Hexagonal Tb2CrSi3 from first principles

The starting structure is that of Dy2RhSi3 (P63/mmc), with Dy replaced by Tb, and Rh replaced by Cr.

Method
VASP relaxed the atoms and the lattice in PBE, with PBE PAW potentials (Si, Cr_pv, Tb_3), a 520 eV cutoff, Gaussian smearing of 0.1 eV and 4×4×4 k-points along the computed cell's own vectors. The spins are collinear and spin–orbit coupling is left out, so no moment has an orbital part. An atom's moment is the part within a sphere round it, so the atoms' moments needn't add up to the cell's. In a test, such moments on V to Ni lay typically 0.2 to 0.4 μB from measured ordered moments. In a test, a search of spin orders like the one below ended with antiparallel spins for three in four known antiferromagnets, and with parallel ones for seven in eight ferromagnets.

Computing times, on virtual CPUs of a shared server
Method | k-points | Work | Runs | Total CPU time
PBE (VASP) | 4×4×4 | 1 cell of 24 atoms, relaxed | 9 | 3.8 h
A total includes any relaxation, mostly from another method's geometry, and further runs for band edges, spin states, other properties or references, whose cells and meshes can differ.

The 4f electrons of Tb are frozen in the core, as in Tb³⁺, so no computed moment includes theirs. By Hund's rules the free ion has 9 μB, from spin and orbit together, and a crystal's field can lower that. The PBE formation energy is against the pure elements, each relaxed by the same method, and has no fitted corrections. In a test on known compounds, such values lay typically 0.05 eV per atom from measured enthalpies, and over 0.18 in one case of ten. It doesn't show whether the crystal is stable against other compounds.

Structure
The crystal is hexagonal (P63/mmc). Its 24-atom cell in JSON:
{"lattice_angstrom": [[8.2708, 0.0, 0.0], [-4.1354, 7.1627, 0.0], [0.0, 0.0, 7.8178]], "species": ["Si", "Si", "Si", "Si", "Si", "Si", "Si", "Si", "Si", "Si", "Si", "Si", "Cr", "Cr", "Cr", "Cr", "Tb", "Tb", "Tb", "Tb", "Tb", "Tb", "Tb", "Tb"], "fractional": [[0.8328, 0.6656, 0.9976], [0.3344, 0.1672, 0.9976], [0.8328, 0.1672, 0.9976], [0.1672, 0.3344, 0.0024], [0.6656, 0.8328, 0.0024], [0.1672, 0.8328, 0.0024], [0.1672, 0.3344, 0.4976], [0.6656, 0.8328, 0.4976], [0.1672, 0.8328, 0.4976], [0.8328, 0.6656, 0.5024], [0.3344, 0.1672, 0.5024], [0.8328, 0.1672, 0.5024], [0.6667, 0.3333, 0.9664], [0.3333, 0.6667, 0.0336], [0.3333, 0.6667, 0.4664], [0.6667, 0.3333, 0.5336], [0.0, 0.0, 0.75], [0.0, 0.0, 0.25], [0.4927, 0.9853, 0.75], [0.0147, 0.5073, 0.75], [0.4927, 0.5073, 0.75], [0.5073, 0.0147, 0.25], [0.9853, 0.4927, 0.25], [0.5073, 0.4927, 0.25]]}

Spin moments in μB, without the 4f electrons of Tb, in the same order of atoms:
PBE: −0.04 −0.04 −0.04 0.04 0.04 0.04 0.04 0.04 0.04 −0.04 −0.04 −0.04 2.47 −2.48 −2.48 2.47 0.05 −0.05 0.02 0.02 0.02 −0.02 −0.02 −0.02

Results
Property | Method and value
Net spin moment of the 24-atom cell, without the 4f electrons of Tb | PBE gives 0.00 μB
Formation energy | PBE gives −0.519 eV/atom
Volume | PBE gives 19.30 Å³ per atom

In PBE the state given has antiparallel spins that cancel, and no gap or one of under 0.1 eV. Its spins started with sizes of 3 μB on Cr. The crystal was first relaxed from a start with parallel spins, and two other patterns of signs were then tried at that geometry. The lower lay 89 meV per atom of Cr below the first state, so it was relaxed in its turn and is the one given. The first had parallel spins, with a net moment of 11.36 μB for this cell. An order that wasn't tried may lie lower. The relaxation kept the symmetry of the atoms and their starting spins. Any distortions of under 0.02 Å were then averaged out.